Trigonal In5Ga2As7 from first principles

The starting structure is that of InAs (F-43m), with 2/7 of the In replaced by Ga in one ordered arrangement.

The geometry is from r2SCAN (our DFT code, 500 eV cutoff) under symmetry constraints. Single-point runs followed with the hybrid HSE06 (VASP). Values from PBEsol (our DFT code) follow a separate relaxation.

Computing times, on virtual CPUs of a shared Intel Xeon server
Method | k-points | One run
r2SCAN (our DFT code) | 7×7×1 | 2.1 min on 4 CPUs
r2SCAN (VASP) | 7×7×1 | not given
PBEsol (our DFT code) | 7×7×1 | 2.4 min on 2 CPUs
HSE12 (VASP) | 4×4×1 | not given
HSE06 (VASP) | 4×4×1 | not given
One run is the wall time to compute the 14-atom cell from scratch, at fixed geometry with those k-points, plus any analysis of its bands, orbitals and charges, which differs between methods.

The crystal is trigonal (R3m). Its primitive cell in extended XYZ format, in Å:
14
Lattice="-2.1169 3.6665 0 -4.2337 0 0 2.1169 1.2222 24.2275" pbc="T T T"
Ga -2.117 3.667 23.329
Ga -2.117 3.667 12.999
As -2.117 1.222 24.065
As -2.117 3.667 20.877
As 0 2.444 17.317
As -2.117 1.222 13.734
As -2.117 3.667 10.547
As -4.234 2.444 6.986
As -2.117 1.222 3.42
In 0 2.444 19.95
In -2.117 1.222 16.382
In -4.234 2.444 9.62
In -2.117 1.222 6.054
In -2.117 3.667 2.485

Property | Method and value
Band gap (eV) | r2SCAN gives 0.04, HSE06 gives 0.37, PBEsol gives 0.00
Formation energy (eV/atom) | r2SCAN gives −0.383, PBEsol gives −0.205
Volume per atom (Å³) | r2SCAN gives 26.86, PBEsol gives 26.63
Bulk modulus (GPa) | r2SCAN gives 60, PBEsol gives 58

The r2SCAN gap is so narrow that the bands may be crossed or inverted. mBJ in the program VASP has no result, as it failed a test of convergence. The tight-binding model GFN1-xTB has no result, as it failed a test of convergence.

The measured band gap is 0.6 eV at 300 K (quoted by Zhu et al., 2013; on samples of about this composition whose sites are disordered), while HSE06 gives 0.37 eV.

At 0 K, PBEsol finds no imaginary vibration at the zone centre.